Computed properties of SnPbTi2O6 (I4mm)

SnPbTi2O6 was derived from PbTiO3 (P4mm) by replacing 50% of the Pb by Sn in an ordered pattern.

Method
Our DFT code relaxed the cell in r2SCAN, with our DFT code's soft PAW datasets, plane waves to 500 eV, Gaussian smearing of 0.02 eV. That geometry also served for the hybrid HSE06 (our DFT code). A copy was also relaxed with PBEsol (our DFT code).

Computing times, on virtual CPUs of a shared AMD EPYC server
Method | k-points | One run
r2SCAN (our DFT code) | 6×6×6 | 64 s on 1 CPU
PBEsol (our DFT code) | 6×6×6 | 39 s on 1 CPU
MN15-L (VASP) | 6×6×6 | not given
SCAN (VASP) | 6×6×6 | not given
DD-r2SCANH (VASP) | 3×3×3 | not given
HSE06 (our DFT code) | 3×3×3 | 50 s on 1 CPU
RPA@r2SCAN (VASP) | n/a | not given
HSE06+BSE (VASP) | 6×6×6 | not given
One run is the wall time to compute the 10-atom cell from scratch, at fixed geometry with those k-points, plus any analysis of its bands, orbitals and charges, which differs between methods. One run of DD-r2SCANH (VASP) leaves out the run for its permittivity. The time of a method with +BSE in its name includes its semilocal bands and screening, but not the run whose gap it borrows. The RPA's time for a cell covers about twenty starts of its program, on the primitive cell and several k-meshes, which count as one run.

Spin-orbit coupling is left out of the properties listed below, though the crystal holds Pb. A static permittivity above about 25 can be sensitive to the pseudopotential for Ti. Programs then differ by 10 to 40%, and two that agree can share an error.

Structure
{"space_group": "I4mm (No. 107)", "abc_angstrom": [5.401, 5.401, 9.155], "angles": [90, 90, 90], "sites": [["O", "4b", 0, 0.5, 0.4291], ["O", "8c", 0.246, 0.246, 0.1828], ["Ti", "4b", 0, 0.5, 0.2412], ["Sn", "2a", 0, 0, 0.0352], ["Pb", "2a", 0, 0, 0.5118]]}

Properties
Property | r2SCAN | HSE06 | PBEsol
Band gap (eV) | 1.41 | 2.28 | 1.11
Formation energy (eV/atom) | −2.512 | n/a | −2.374
Volume per atom (Å³) | 13.35 | n/a | 13.01
Mean static permittivity | 37.9 | n/a | 45.5
Bulk modulus (GPa) | n/a | n/a | 72
Harmonic-mean hole mass (m_e) | 0.67 | n/a | 0.57

In r2SCAN the gap is indirect; the valence edge is mainly O p and Sn s; the conduction edge is mainly Ti d. The machine-learned potential MACE-MPA-0+D3(BJ) disagrees on the bulk modulus, giving 49 GPa. Excitons were added by the Bethe-Salpeter equation (HSE06+BSE, in VASP), on r2SCAN bands moved rigidly to the gap of HSE06. A supercell's folded zone can make an indirect gap and its exciton count as direct. In tests, such excitons' binding energies lay 10 to 90% above those of published calculations. The ions are held still. In a polar crystal their screening weakens the real binding, at times severalfold if it is well under 1 eV. The equation's k-mesh and limited bands can put its refractive index 5% off, or 10% near the absorption edge. HSE06's gap is often 1 to 3 eV too narrow in a wide-gap crystal, and about 1 eV in a thin film, which puts the excitons too low by as much, and an index up to 15% too high. In HSE06+BSE, the lowest direct exciton's binding energy is 0.42 eV, the lowest bright exciton's energy is 2.88 eV and the mean refractive index at 589 nm is 2.60. The binding energy counts from the smallest direct gap, and that exciton is bright.

Stability
At 0 K, r2SCAN finds no imaginary vibration at the zone centre. Its r2SCAN energy of mixing from PbTiO3 and SnTiO3 in the P4mm structure is −3 meV/atom. The RPA's numerical error is about 5 meV per atom in a crystal with a clear gap and 15 in one without, or at times three times that, so it doesn't resolve smaller differences. In RPA@r2SCAN (VASP), at the r2SCAN geometry, this crystal's formation energy from the elements is −2.455 eV/atom, and its energy of mixing from PbTiO3 and SnTiO3 in the P4mm structure is −6.3 meV/atom.